Relaxed structures: Ni6InSb

One point defect at a time was put into Ni6InSb: Ni vacancy (site 2 of 2); In-on-Ni antisite (site 2 of 2); H interstitial. The perfect cell has 24 atoms. Its lattice was held, and the atoms relaxed.

A neutral Ni vacancy (site 2 of 2) in Ni6InSb (P-6m2), 24-atom cell, relaxed in r2SCAN:
23
Lattice="5.2462 0 4.2055 -2.6231 4.5434 4.2055 -2.6231 -4.5434 4.2055" pbc="T T T"
Ni -1.257 -2.313 4.205
Ni 1.247 -2.283 4.219
In -0.011 0.007 4.205
Ni 2.601 0.062 4.192
Ni -1.374 2.246 4.198
Ni -1.24 -3.752 6.285
Ni 0.006 -1.593 6.332
Sb 2.583 -1.568 6.311
Sb -2.617 -1.518 6.308
Ni 3.866 0.715 6.282
Ni -3.777 0.828 6.308
Ni -1.309 0.838 6.335
Ni 1.356 0.767 6.331
Ni 2.64 2.857 6.309
Ni -2.61 2.986 6.285
Sb 0.026 3.091 6.305
Ni -1.249 -2.298 8.412
Ni 1.263 -2.283 8.414
Ni -2.637 0.048 8.408
Ni 2.615 0.067 8.419
Ni 1.333 2.259 8.411
In -0.037 0.027 8.518
In -0.041 0.018 12.509

A neutral Ni vacancy (site 2 of 2) in Ni6InSb (P-6m2), 24-atom cell, relaxed in PBEsol:
23
Lattice="5.2297 0 4.1901 -2.6149 4.5291 4.1901 -2.6149 -4.5291 4.1901" pbc="T T T"
Ni -1.254 -2.304 4.19
Ni 1.243 -2.277 4.202
In -0.011 0.006 4.19
Ni 2.594 0.062 4.178
Ni -1.367 2.239 4.184
Ni -1.24 -3.74 6.261
Ni 0.004 -1.585 6.309
Sb 2.574 -1.566 6.288
Sb -2.61 -1.512 6.285
Ni 3.858 0.713 6.258
Ni -3.764 0.826 6.284
Ni -1.303 0.832 6.312
Ni 1.348 0.761 6.309
Ni 2.632 2.846 6.286
Ni -2.6 2.981 6.261
Sb 0.028 3.083 6.282
Ni -1.247 -2.291 8.381
Ni 1.256 -2.279 8.382
Ni -2.628 0.052 8.379
Ni 2.607 0.065 8.386
Ni 1.331 2.251 8.38
In -0.038 0.027 8.492
In -0.042 0.019 12.458

A neutral Ni vacancy (site 2 of 2) in Ni6InSb (P-6m2), 24-atom cell, relaxed in r2SCAN+rVV10:
23
Lattice="5.2255 0 4.1913 -2.6128 4.5254 4.1913 -2.6128 -4.5254 4.1913" pbc="T T T"
Ni -1.254 -2.302 4.19
Ni 1.242 -2.275 4.203
In -0.011 0.006 4.191
Ni 2.591 0.062 4.179
Ni -1.367 2.238 4.185
Ni -1.236 -3.738 6.263
Ni 0.006 -1.587 6.311
Sb 2.572 -1.565 6.289
Sb -2.607 -1.512 6.287
Ni 3.853 0.712 6.261
Ni -3.763 0.824 6.286
Ni -1.303 0.833 6.313
Ni 1.349 0.763 6.311
Ni 2.63 2.847 6.288
Ni -2.599 2.976 6.263
Sb 0.029 3.081 6.284
Ni -1.246 -2.289 8.384
Ni 1.257 -2.275 8.384
Ni -2.627 0.049 8.381
Ni 2.604 0.065 8.389
Ni 1.328 2.25 8.383
In -0.038 0.027 8.492
In -0.042 0.019 12.465

A neutral In-on-Ni antisite (site 2 of 2) in Ni6InSb (P-6m2), 24-atom cell, relaxed in r2SCAN:
24
Lattice="5.2462 0 4.2055 -2.6231 4.5434 4.2055 -2.6231 -4.5434 4.2055" pbc="T T T"
In 0.045 -0.043 0.104
Ni 1.288 0.778 2.137
Ni -1.238 -2.33 4.212
Ni 1.303 -2.271 4.205
In -0.006 0.003 4.205
Ni 2.618 0.007 4.206
Ni -2.621 0.075 4.231
Ni -1.375 2.232 4.18
In 1.172 -3.705 6.308
Sb -2.623 -1.515 6.308
Ni -0.03 -1.504 6.274
Sb 2.748 -1.354 6.336
Ni -1.438 0.74 6.301
Ni -3.935 0.793 6.31
Ni 1.426 0.819 6.283
Ni 3.886 0.875 6.315
Sb -0.076 2.84 6.281
Ni -2.619 2.899 6.333
Ni 2.592 3.011 6.307
In 0.06 -0.017 8.307
Ni -1.224 -2.306 8.404
Ni 1.326 -2.263 8.431
Ni -2.624 -0.017 8.391
Ni 1.346 2.252 8.411

A neutral In-on-Ni antisite (site 2 of 2) in Ni6InSb (P-6m2), 24-atom cell, relaxed in PBEsol:
24
Lattice="5.2297 0 4.1901 -2.6149 4.5291 4.1901 -2.6149 -4.5291 4.1901" pbc="T T T"
In 0.044 -0.042 0.101
Ni 1.286 0.773 2.129
Ni -1.237 -2.321 4.197
Ni 1.296 -2.265 4.189
In -0.006 0.003 4.19
Ni 2.609 0.01 4.191
Ni -2.612 0.076 4.215
Ni -1.372 2.225 4.165
In 1.173 -3.697 6.285
Sb -2.614 -1.51 6.285
Ni -0.027 -1.5 6.252
Sb 2.737 -1.353 6.312
Ni -1.429 0.738 6.278
Ni -3.921 0.79 6.287
Ni 1.418 0.814 6.261
Ni 3.876 0.869 6.292
Sb -0.075 2.835 6.258
Ni -2.611 2.894 6.309
Ni 2.586 3.001 6.284
In 0.059 -0.017 8.279
Ni -1.223 -2.298 8.373
Ni 1.318 -2.257 8.4
Ni -2.616 -0.013 8.36
Ni 1.341 2.245 8.38

A neutral In-on-Ni antisite (site 2 of 2) in Ni6InSb (P-6m2), 24-atom cell, relaxed in r2SCAN+rVV10:
24
Lattice="5.2255 0 4.1913 -2.6128 4.5254 4.1913 -2.6128 -4.5254 4.1913" pbc="T T T"
In 0.044 -0.043 0.103
Ni 1.284 0.772 2.13
Ni -1.234 -2.32 4.199
Ni 1.297 -2.262 4.191
In -0.006 0.004 4.191
Ni 2.608 0.007 4.192
Ni -2.61 0.075 4.217
Ni -1.37 2.223 4.165
In 1.171 -3.693 6.287
Sb -2.612 -1.509 6.287
Ni -0.026 -1.498 6.253
Sb 2.734 -1.35 6.315
Ni -1.43 0.738 6.28
Ni -3.919 0.79 6.289
Ni 1.417 0.815 6.262
Ni 3.871 0.869 6.294
Sb -0.076 2.833 6.259
Ni -2.61 2.89 6.312
Ni 2.581 2.999 6.285
In 0.059 -0.017 8.28
Ni -1.221 -2.296 8.375
Ni 1.319 -2.255 8.403
Ni -2.613 -0.015 8.362
Ni 1.341 2.243 8.383

A neutral H interstitial in Ni6InSb (P-6m2), 24-atom cell, relaxed in r2SCAN:
{"group": "R3", "cell": {"a": 9.087, "c": 12.616}, "sites": [["H", "3a", 0, 0, 0.0972], ["In", "9b", 0.0008, 0.3334, 0.3502], ["Ni", "9b", 0.0004, 0.1611, 0.1843], ["Ni", "9b", 0.0005, 0.1588, 0.8497], ["Ni", "9b", 0.0006, 0.8399, 0.6835], ["Ni", "9b", 0.1587, 0.0008, 0.5169], ["Ni", "9b", 0.1609, 0.1606, 0.3504], ["Ni", "9b", 0.1644, 0.1641, 0.0158], ["Sb", "9b", 0.0004, 0.6654, 0.1834]]}

A neutral H interstitial in Ni6InSb (P-6m2), 24-atom cell, relaxed in PBEsol:
{"group": "R3", "cell": {"a": 9.058, "c": 12.57}, "sites": [["H", "3a", 0, 0, 0.0979], ["In", "9b", 0.0008, 0.3334, 0.3503], ["Ni", "9b", 0.0003, 0.1613, 0.1844], ["Ni", "9b", 0.0005, 0.159, 0.8498], ["Ni", "9b", 0.0005, 0.8399, 0.6834], ["Ni", "9b", 0.159, 0.0008, 0.5169], ["Ni", "9b", 0.1608, 0.1606, 0.3503], ["Ni", "9b", 0.1643, 0.1641, 0.0157], ["Sb", "9b", 0.0004, 0.6655, 0.1833]]}

A neutral H interstitial in Ni6InSb (P-6m2), 24-atom cell, relaxed in r2SCAN+rVV10:
{"group": "R3", "cell": {"a": 9.051, "c": 12.574}, "sites": [["H", "3a", 0, 0, 0.7506], ["In", "9b", 0.0008, 0.3334, 0.0036], ["Ni", "9b", 0.0003, 0.1613, 0.8377], ["Ni", "9b", 0.0005, 0.159, 0.5031], ["Ni", "9b", 0.0005, 0.8399, 0.3368], ["Ni", "9b", 0.1589, 0.0008, 0.1703], ["Ni", "9b", 0.1609, 0.1606, 0.0037], ["Ni", "9b", 0.1645, 0.1642, 0.6691], ["Sb", "9b", 0.0004, 0.6655, 0.8367]]}
